Relaxed structures: Hf6PtGe2

In Hf6PtGe2, one Pt atom in 6 was replaced by Ag or Au. All runs used one cell of 54 atoms, in which the atoms and the lattice relaxed.

Hf6PtGe2 (P31m), relaxed in r2SCAN:
{"group": "P31m", "cell": {"a": 7.547, "c": 3.586}, "sites": [["Ge", "2b", "1/3", "2/3", 0.4999], ["Hf", "3c", 0, 0.4073, 0.0001], ["Hf", "3c", 0, 0.7377, 0.4997], ["Pt", "1a", 0, 0, 0.0008]]}

Hf6PtGe2 (P31m), relaxed in PBEsol:
{"group": "P31m", "cell": {"a": 7.513, "c": 3.536}, "sites": [["Ge", "2b", "1/3", "2/3", 0.5002], ["Hf", "3c", 0, 0.2642, 0.5002], ["Hf", "3c", 0, 0.5931, 0.9999], ["Pt", "1a", 0, 0, 0.9993]]}

Ag substituting for Pt in Hf6PtGe2 (P31m), 1 in 6, relaxed in r2SCAN:
{"group": "R3m", "cell": {"a": 13.069, "c": 21.572}, "sites": [["Ag", "3a", 0, 0, 0.9999], ["Ge", "18c", 0.0005, 0.3334, 0.5836], ["Ge", "18c", 0.0006, 0.3337, 0.0831], ["Hf", "9b", 0.0871, 0.1742, 0.416], ["Hf", "9b", 0.0872, 0.1744, 0.5837], ["Hf", "9b", 0.0879, 0.1758, 0.9133], ["Hf", "9b", 0.088, 0.1759, 0.0864], ["Hf", "9b", 0.088, 0.176, 0.2504], ["Hf", "9b", 0.0881, 0.1762, 0.75], ["Hf", "9b", 0.1963, 0.3927, 0], ["Hf", "9b", 0.1971, 0.3942, 0.4997], ["Hf", "9b", 0.1977, 0.3955, 0.3333], ["Hf", "9b", 0.1978, 0.3955, 0.8333], ["Hf", "9b", 0.1981, 0.3962, 0.1671], ["Hf", "9b", 0.1985, 0.397, 0.6667], ["Pt", "3a", 0, 0, 0.1683], ["Pt", "3a", 0, 0, 0.3328], ["Pt", "3a", 0, 0, 0.5001], ["Pt", "3a", 0, 0, 0.6674], ["Pt", "3a", 0, 0, 0.832]]}

Ag substituting for Pt in Hf6PtGe2 (P31m), 1 in 6, relaxed in PBEsol:
{"group": "R3m", "cell": {"a": 13.006, "c": 21.287}, "sites": [["Ag", "3a", 0, 0, 0], ["Ge", "18c", 0.0006, 0.3334, 0.5835], ["Ge", "18c", 0.0006, 0.3336, 0.0831], ["Hf", "9b", 0.0877, 0.1754, 0.416], ["Hf", "9b", 0.0878, 0.1757, 0.5837], ["Hf", "9b", 0.0884, 0.1768, 0.9134], ["Hf", "9b", 0.0884, 0.1769, 0.0863], ["Hf", "9b", 0.0887, 0.1775, 0.2505], ["Hf", "9b", 0.0888, 0.1777, 0.7498], ["Hf", "9b", 0.1965, 0.3931, 0.0001], ["Hf", "9b", 0.1972, 0.3945, 0.4997], ["Hf", "9b", 0.1978, 0.3957, 0.3333], ["Hf", "9b", 0.1979, 0.3958, 0.8333], ["Hf", "9b", 0.1982, 0.3964, 0.167], ["Hf", "9b", 0.1987, 0.3974, 0.6666], ["Pt", "3a", 0, 0, 0.1685], ["Pt", "3a", 0, 0, 0.3327], ["Pt", "3a", 0, 0, 0.5001], ["Pt", "3a", 0, 0, 0.6676], ["Pt", "3a", 0, 0, 0.8317]]}

Au substituting for Pt in Hf6PtGe2 (P31m), 1 in 6, relaxed in r2SCAN:
{"group": "R3m", "cell": {"a": 13.067, "c": 21.578}, "sites": [["Au", "3a", 0, 0, 0], ["Ge", "18c", 0.0004, 0.3334, 0.0831], ["Ge", "18c", 0.0007, 0.3336, 0.5835], ["Hf", "9b", 0.0871, 0.1743, 0.4162], ["Hf", "9b", 0.0872, 0.1745, 0.5836], ["Hf", "9b", 0.0878, 0.1756, 0.9138], ["Hf", "9b", 0.0879, 0.1757, 0.086], ["Hf", "9b", 0.0879, 0.1759, 0.2504], ["Hf", "9b", 0.088, 0.176, 0.7498], ["Hf", "9b", 0.1967, 0.3934, 0.0001], ["Hf", "9b", 0.1972, 0.3944, 0.4997], ["Hf", "9b", 0.1976, 0.3953, 0.3333], ["Hf", "9b", 0.1977, 0.3954, 0.8333], ["Hf", "9b", 0.198, 0.396, 0.167], ["Hf", "9b", 0.1982, 0.3964, 0.6666], ["Pt", "3a", 0, 0, 0.1683], ["Pt", "3a", 0, 0, 0.333], ["Pt", "3a", 0, 0, 0.5001], ["Pt", "3a", 0, 0, 0.6673], ["Pt", "3a", 0, 0, 0.8319]]}

Au substituting for Pt in Hf6PtGe2 (P31m), 1 in 6, relaxed in PBEsol:
{"group": "R3m", "cell": {"a": 13.002, "c": 21.301}, "sites": [["Au", "3a", 0, 0, 0], ["Ge", "18c", 0.0005, 0.3334, 0.0831], ["Ge", "18c", 0.0006, 0.3336, 0.5835], ["Hf", "9b", 0.0877, 0.1755, 0.4162], ["Hf", "9b", 0.0878, 0.1757, 0.5836], ["Hf", "9b", 0.0884, 0.1768, 0.9138], ["Hf", "9b", 0.0884, 0.1769, 0.086], ["Hf", "9b", 0.0886, 0.1772, 0.2504], ["Hf", "9b", 0.0887, 0.1774, 0.7498], ["Hf", "9b", 0.1968, 0.3937, 0.0001], ["Hf", "9b", 0.1973, 0.3946, 0.4997], ["Hf", "9b", 0.1978, 0.3955, 0.3333], ["Hf", "9b", 0.1979, 0.3957, 0.8333], ["Hf", "9b", 0.1981, 0.3962, 0.167], ["Hf", "9b", 0.1984, 0.3968, 0.6666], ["Pt", "3a", 0, 0, 0.1684], ["Pt", "3a", 0, 0, 0.3329], ["Pt", "3a", 0, 0, 0.5001], ["Pt", "3a", 0, 0, 0.6674], ["Pt", "3a", 0, 0, 0.8317]]}
